Monoclinic La2TaNbO8 from first principles

The starting structure is that of LuTaO4 (P2/c), with Lu replaced by La and half of the Ta replaced by Nb in one ordered arrangement.

Method
Structure relaxed by PBEsol in the program Quantum ESPRESSO. Also run on that structure: the hybrid PBE0 (VASP). Relaxed separately: the machine-learned potential MACE-MPA-0+D3(BJ).

Computing times, on virtual CPUs of a shared AMD EPYC server
Method | k-points | One run
PBEsol (Quantum ESPRESSO) | 5×5×5 | 3.2 min on 8 CPUs
r2SCAN (VASP) | 5×5×5 | not given
PBE0 (VASP) | 3×3×3 | not given
MACE-MPA-0+D3(BJ) | n/a | under 1 s on 1 CPU
One run is the wall time to compute the 12-atom cell from scratch, at fixed geometry with those k-points, plus any analysis of its bands, orbitals and charges, which differs between methods.

The PBE0 k-mesh misses a band edge, which was reached by a step of 0.17 eV along the PBEsol bands.

Properties
Property | Method and value
Band gap (eV) | PBEsol gives 3.49, PBE0 gives 5.83
Formation energy (eV/atom) | PBEsol gives −3.271, MACE-MPA-0+D3(BJ) gives −3.390
Volume per atom (Å³) | PBEsol gives 13.53, MACE-MPA-0+D3(BJ) gives 13.81
Bulk modulus (GPa) | MACE-MPA-0+D3(BJ) gives 139
Harmonic-mean electron mass (m_e) | PBEsol gives 2.258
Harmonic-mean hole mass (m_e) | PBEsol gives 1.87

In PBEsol the gap is indirect; the valence edge is mainly O p; the conduction edge is mainly Nb d.

Stability
At 0 K, MACE-MPA-0+D3(BJ) finds no imaginary vibration in a supercell of 24 atoms.

Structure
{"space_group": "P2 (No. 3)", "abc_angstrom": [5.291, 5.665, 5.456], "angles": [90, 96.81, 90], "sites": [["O", "2e", 0.2748, 0.4401, 0.2393], ["O", "2e", 0.7214, 0.559, 0.2584], ["O", "2e", 0.2581, 0.9012, 0.3665], ["O", "2e", 0.7412, 0.0967, 0.1363], ["Nb", "1d", 0.5, 0.6853, 0.5], ["La", "1b", 0, 0.2378, 0.5], ["La", "1a", 0, 0.7646, 0], ["Ta", "1c", 0.5, 0.3183, 0]]}